Hexagonal HfNbCS from first principles

The starting structure is a calculated one from the Open Quantum Materials Database.

Method
We optimised the atoms and lattice with plane-wave PBEsol, keeping the symmetry. We then ran the hybrid HSE06 on the result. For comparison we relaxed it with the machine-learned potential PET-OMat-S and r2SCAN.

Computing times, on virtual CPUs of a shared AMD EPYC server
Method | k-points | One run
PBEsol | 12×12×3 | 28 s on 1 CPU
r2SCAN | 12×12×3 | 34 s on 1 CPU
HSE06 | 11×11×3 | 52 s on 6 CPUs
HISS | 11×11×3 | 54 s on 6 CPUs
PET-OMat-S | n/a | under 1 s on 1 CPU
One run is the wall time to compute the 8-atom cell from scratch, at fixed geometry with those k-points, plus any analysis of its bands, orbitals and charges, which differs between methods.

The formation energy's elemental references include diamond-cubic C and the S8 molecule. HSE06 tends to make a metal's bands too wide and its moments too large, so a GGA is often nearer to measurement. The density of states is a broadened average over interpolated bands, and can be 20% or more from the value at the Fermi level itself.

Structure
The crystal is hexagonal (P-6m2). Its primitive cell in extended XYZ format, in Å:
8
Lattice="3.3161 0 0 -1.6581 2.8718 0 0 0 11.6561" pbc="T T T"
C 1.658 0.957 2.857
C 1.658 0.957 8.799
S 0 0 0
S 0 1.915 5.828
Nb 0 1.915 1.716
Nb 0 1.915 9.94
Hf 0 0 4.019
Hf 0 0 7.637

Properties
Property | PBEsol | HSE06 | PET-OMat-S | r2SCAN
Formation energy (eV/atom) | −1.196 | n/a | −1.099 | −1.256
Volume per atom (Å³) | 13.88 | n/a | 14.42 | 14.28
Bulk modulus (GPa) | 204 | n/a | 183 | 194
Density of states at E_F (states/eV per atom) | 0.34 | 0.27 | n/a | 0.33
Shear modulus (GPa) | 129 | n/a | 117 | 124
Debye temperature from elasticity (K) | 509 | n/a | 486 | 501
Highest phonon at Γ (cm⁻¹) | 646 | n/a | 622 | 627

It has no band gap in PBEsol, and the states at the Fermi level are mainly Nb d and Hf d. It has none in HSE06 or HISS either.

Stability
At 0 K, PBEsol finds no imaginary vibration at the zone centre.